Magnetic moments of NaCu2VF7 (C2/m)

The starting structure is that of NaCu3F7 (C2/c), with the Cu on one of its sites replaced by V.

VASP relaxed the atoms and the lattice in PBE+U, with PBE PAW potentials (F, Na_pv, V_pv, Cu), a 520 eV cutoff, Gaussian smearing of 0.05 eV, U = 3.25 eV on V d and 4×4×4 k-points along the computed cell's own vectors. r2SCAN was run once at that geometry, with no U, from the same starting spins. The spins are collinear and spin–orbit coupling is left out, so no moment has an orbital part. An atom's moment is the part within a sphere round it, so the atoms' moments needn't add up to the cell's. In a test, such moments on V to Ni lay typically 0.2 to 0.4 μB from measured ordered moments. In a test, a search of spin orders like the one below ended with antiparallel spins for three in four known antiferromagnets, and with parallel ones for seven in eight ferromagnets.

Computing times, on virtual CPUs of a shared server
Method | k-points | Work | Runs | Total CPU time
PBE+U (VASP) | 4×4×4 | 1 cell of 22 atoms, relaxed | 9 | 29 h
r2SCAN (VASP) | 4×4×4 | 1 cell of 22 atoms, fixed geometry | 1 | 5.9 h
A total includes any relaxation, mostly from another method's geometry, and further runs for band edges, spin states, other properties or references, whose cells and meshes can differ.

In a metal, r2SCAN tends to overstate moments. The PBE+U formation energy is against the pure elements, each relaxed by the same method but with no U on V. It includes the fitted corrections of Wang et al. (2021) that the Materials Project uses: −0.462 eV for each F and −1.700 eV for each V. In a test on known compounds, such values lay typically 0.05 eV per atom from measured enthalpies, and over 0.18 in one case of ten. It doesn't show whether the crystal is stable against other compounds.

The crystal is monoclinic (C2/m). Its 22-atom cell in POSCAR format:
NaCu2VF7
1.0
6.1647 -3.5423 -0.2557
6.1647 3.5423 -0.2557
-3.8504 0 6.9677
F Na V Cu
14 2 2 4
Direct
0 0 0.25
0 0 0.75
0.3348 0.3348 0.0891
0.6652 0.6652 0.4109
0.6652 0.6652 0.9109
0.3348 0.3348 0.5891
0.3287 0.9254 0.098
0.0746 0.6713 0.402
0.0746 0.6713 0.902
0.3287 0.9254 0.598
0.9254 0.3287 0.098
0.6713 0.0746 0.402
0.9254 0.3287 0.598
0.6713 0.0746 0.902
0.5 0.5 0
0.5 0.5 0.5
0 0 0.5
0 0 0
0.5 0 0.5
0 0.5 0
0 0.5 0.5
0.5 0 0

Spin moments in μB, in the same order of atoms:
PBE+U: 0.00 0.00 −0.04 0.04 −0.04 0.04 −0.02 0.02 −0.02 0.02 −0.02 0.02 0.02 −0.02 0.00 0.00 1.90 −1.90 0.41 −0.41 0.41 −0.41
r2SCAN: 0.00 0.00 −0.04 0.04 −0.04 0.04 −0.02 0.02 −0.02 0.02 −0.02 0.02 0.02 −0.02 0.00 0.00 1.86 −1.86 0.43 −0.43 0.43 −0.43

Property | Method and value
Net spin moment of the 22-atom cell | PBE+U gives 0.00 μB, r2SCAN gives 0.00 μB
Formation energy | PBE+U gives −2.469 eV/atom
Volume | PBE+U gives 13.52 Å³ per atom

In PBE+U the state given has antiparallel spins that cancel, and no gap or one of under 0.1 eV. Its spins started with sizes of 3 μB on V and 1 μB on Cu. The crystal was first relaxed from a start with parallel spins, and two other patterns of signs were then tried at that geometry. The lower lay 29 meV per atom of Cu or V below the first state, so it was relaxed in its turn and is the one given. The first had parallel spins, with a net moment of 6.00 μB for this cell. An order that wasn't tried may lie lower. The relaxation kept the symmetry of the atoms and their starting spins. Any distortions of under 0.02 Å were then averaged out. The crystal started in the space group C2/c and ended in C2/m. That change may belong to this one state at 0 K, and need not be seen in a sample.